Relaxed structures: BeZnGe2N4

In BeZnGe2N4, every Ge atom was replaced by Sn or Pb. Each began in the structure of BeZnGe2N4, and the atoms and the lattice relaxed within its symmetry.

BeZnGe2N4 (I-4), relaxed in optPBE-vdW (VASP):
{"group": "I-4", "cell": {"a": 4.403, "c": 8.758}, "sites": [["Be", "2d", 0, 0.5, 0.75], ["Ge", "2b", 0, 0, 0.5], ["Ge", "2c", 0, 0.5, 0.25], ["N", "8g", 0.2271, 0.2446, 0.6348], ["Zn", "2a", 0, 0, 0]]}

BeZnSn2N4 (I-4), relaxed in PBEsol (Quantum ESPRESSO):
{"group": "I-4", "cell": {"a": 4.561, "c": 9.321}, "sites": [["Be", "2d", 0, 0.5, 0.75], ["N", "8g", 0.2201, 0.7267, 0.8652], ["Sn", "2b", 0, 0, 0.5], ["Sn", "2c", 0, 0.5, 0.25], ["Zn", "2a", 0, 0, 0]]}

BeZnSn2N4 (I-4), relaxed in optPBE-vdW (VASP):
{"group": "I-4", "cell": {"a": 4.628, "c": 9.438}, "sites": [["Be", "2d", 0, 0.5, 0.75], ["N", "8g", 0.2205, 0.7252, 0.8646], ["Sn", "2b", 0, 0, 0.5], ["Sn", "2c", 0, 0.5, 0.25], ["Zn", "2a", 0, 0, 0]]}

BeZnPb2N4 (I-4), relaxed in PBEsol (Quantum ESPRESSO):
{"group": "I-4", "cell": {"a": 4.679, "c": 9.54}, "sites": [["Be", "2d", 0, 0.5, 0.75], ["N", "8g", 0.1979, 0.7267, 0.8653], ["Pb", "2b", 0, 0, 0.5], ["Pb", "2c", 0, 0.5, 0.25], ["Zn", "2a", 0, 0, 0]]}

BeZnPb2N4 (I-4), relaxed in optPBE-vdW (VASP):
{"group": "I-4", "cell": {"a": 4.764, "c": 9.682}, "sites": [["Be", "2d", 0, 0.5, 0.75], ["N", "8g", 0.1956, 0.7251, 0.8647], ["Pb", "2b", 0, 0, 0.5], ["Pb", "2c", 0, 0.5, 0.25], ["Zn", "2a", 0, 0, 0]]}

BeZnSn2N4 (I-4), held on the lattice of BeZnGe2N4, relaxed in r2SCAN (VASP):
{"group": "I-4", "cell": {"a": 4.357, "c": 8.66}, "sites": [["Be", "2d", 0, 0.5, 0.75], ["N", "8g", 0.2122, 0.7243, 0.8637], ["Sn", "2b", 0, 0, 0.5], ["Sn", "2c", 0, 0.5, 0.25], ["Zn", "2a", 0, 0, 0]]}

BeZnSn2N4 (I-4), held on the lattice of BeZnGe2N4, relaxed in PBEsol (Quantum ESPRESSO):
{"group": "I-4", "cell": {"a": 4.348, "c": 8.657}, "sites": [["Be", "2d", 0, 0.5, 0.75], ["N", "8g", 0.2104, 0.7244, 0.8637], ["Sn", "2b", 0, 0, 0.5], ["Sn", "2c", 0, 0.5, 0.25], ["Zn", "2a", 0, 0, 0]]}

BeZnSn2N4 (I-4), held on the lattice of BeZnGe2N4, relaxed in optPBE-vdW (VASP):
{"group": "I-4", "cell": {"a": 4.403, "c": 8.758}, "sites": [["Be", "2d", 0, 0.5, 0.75], ["N", "8g", 0.2114, 0.7234, 0.8634], ["Sn", "2b", 0, 0, 0.5], ["Sn", "2c", 0, 0.5, 0.25], ["Zn", "2a", 0, 0, 0]]}
